Crystal record: Cs3SbTe3 (R3m)

The starting structure is a calculated one from the Alexandria database (agm002313285).

How was it computed?
We optimised the atoms and lattice with plane-wave PBEsol in our DFT code, keeping the symmetry. We then ran G0W0@r2SCAN (VASP) on the result. For comparison we relaxed it with the machine-learned potential MACE-MPA-0.

Computing times, on virtual CPUs of a shared AMD EPYC server
Method | k-points | One run
PBEsol (our DFT code) | 5×5×5 | 40 s on 1 CPU
MGGAC (VASP) | 5×5×5 | not given
r2SCAN (VASP) | 5×5×5 | not given
B3PW91 (VASP) | 3×3×3 | not given
HSE06 (VASP) | 3×3×3 | not given
HSE06 (our DFT code) | 3×3×3 | 41 s on 2 CPUs
G0W0@r2SCAN (VASP) | 4×4×4 | not given
evGW0@PBEsol (VASP) | 2×2×2 | not given
MACE-MPA-0 | n/a | under 1 s on 1 CPU
One run is the wall time to compute the 7-atom cell from scratch, at fixed geometry with those k-points, plus any analysis of its bands, orbitals and charges, which differs between methods. Semilocal runs correct the energies, forces and stresses of B3PW91 (VASP), HSE06 (VASP) and HSE06 (our DFT code) for a coarse k-mesh, and a single run's time leaves them out.

The G0W0@r2SCAN gap is rough, as its basis and k-mesh aren't fully converged. Spin-orbit coupling is left out of the properties listed below, though the crystal holds Sb and Te.

What does the calculation predict?
Band gap (eV): PBEsol gives 1.10, G0W0@r2SCAN gives 2.45
Formation energy (eV/atom): PBEsol gives −0.769, MACE-MPA-0 gives −0.817
Volume per atom (Å³): PBEsol gives 45.14, MACE-MPA-0 gives 51.02
Bulk modulus (GPa): PBEsol gives 11, MACE-MPA-0 gives 5
Harmonic-mean electron mass (m_e): PBEsol gives 0.432
Harmonic-mean hole mass (m_e): PBEsol gives 1.14

In PBEsol the gap is direct; the valence edge is mainly Te p; the conduction edge is mainly Te p and Sb p. The self-consistent evGW0@PBEsol in the program VASP gives a band gap of 2.43 eV.

What is known of its stability?
At 0 K, PBEsol finds no imaginary vibration at the zone centre.

Where are the atoms?
data_Cs3SbTe3
_symmetry_space_group_name_H-M 'R3m'
_symmetry_Int_Tables_number 160
_cell_length_a 11.915
_cell_length_b 11.915
_cell_length_c 7.711
_cell_angle_alpha 90
_cell_angle_beta 90
_cell_angle_gamma 120
loop_
_atom_site_label
_atom_site_fract_x
_atom_site_fract_y
_atom_site_fract_z
Sb1 0 0 0.3539
Te1 0.2105 0.4211 0.1701
Cs1 0.2775 0.1387 0.0004